Relaxed structures: HfSnO4

In HfSnO4 at 5 GPa, every Sn atom was replaced by Ge, Zr or Pb. Each began in the structure of HfSnO4, and the atoms and the lattice relaxed at 5 GPa within its symmetry.

HfGeO4 (P-4m2), at 5 GPa, relaxed in PBEsol (VASP):
{"group": "P-4m2", "cell": {"a": 3.398, "c": 5.25}, "sites": [["Ge", "1c", 0.5, 0.5, 0.5], ["Hf", "1a", 0, 0, 0], ["O", "2g", 0, 0.5, 0.187], ["O", "2g", 0, 0.5, 0.6648]]}

HfZrO4 (P-4m2), at 5 GPa, relaxed in PBEsol (VASP):
{"group": "P-4m2", "cell": {"a": 3.547, "c": 5.096}, "sites": [["Hf", "1a", 0, 0, 0], ["O", "2g", 0, 0.5, 0.2058], ["O", "2g", 0, 0.5, 0.7101], ["Zr", "1c", 0.5, 0.5, 0.5]]}

HfPbO4 (P-4m2), at 5 GPa, relaxed in PBEsol (VASP):
{"group": "P-4m2", "cell": {"a": 3.602, "c": 5.361}, "sites": [["Hf", "1a", 0, 0, 0], ["O", "2g", 0, 0.5, 0.1797], ["O", "2g", 0, 0.5, 0.7078], ["Pb", "1c", 0.5, 0.5, 0.5]]}
